Computed properties of Ta2TiIrO8 (Imm2)

Ta2TiIrO8 was derived from Ta2TiVO8 (Imm2; itself made from TiTaO4 by substitution) by replacing V by Ir.

VASP relaxed the cell in PBE, with PBE PAW potentials (O, Ti_sv, Ta_pv, Ir), a 520 eV cutoff, Gaussian smearing of 0.1 eV. A copy was also relaxed with the machine-learned potential PET-OMat-S.

Computing times, on virtual CPUs of a shared server
Method | k-points | One run
PBE (VASP) | 6×6×6 | 83 s on 4 CPUs
revTPSS (VASP) | 6×6×6 | 4.1 min on 6 CPUs
PET-OMat-S | n/a | under 1 s on 1 CPU
One run is the wall time to compute the 12-atom cell from scratch, at fixed geometry with those k-points, plus any analysis of its bands, orbitals and charges, which differs between methods.

The density of states is a broadened average over interpolated bands, and can be 20% or more from the value at the Fermi level itself.

The crystal is orthorhombic (Imm2). Its primitive cell in POSCAR format:
Ta2TiIrO8
1.0
-3.4224 3.4057 2.9736
3.4224 -3.4057 2.9736
3.4224 3.4057 -2.9736
O Ti Ir Ta
8 1 1 2
Direct
0.4438 0.7466 0.6972
0.9545 0.2524 0.702
0.4922 0.2804 0.7882
0.0065 0.8082 0.8017
0.0065 0.2047 0.1983
0.4922 0.704 0.2118
0.5504 0.2524 0.298
0.0494 0.7466 0.3028
0.4889 0.9889 0.5
0.7421 0.7421 0
0.2687 0.2687 0
0.0049 0.5049 0.5

At 0 K, PET-OMat-S finds no imaginary vibration at the zone centre.

Property | PBE | PET-OMat-S
Formation energy (eV/atom) | −2.372 | n/a
Volume per atom (Å³) | 11.55 | 11.56
Bulk modulus (GPa) | n/a | 223
Density of states within 0.4 eV of E_F (states/eV per atom) | 0.20 | n/a

It has no band gap in PBE, and the states at the Fermi level are mainly Ti d and Ta d.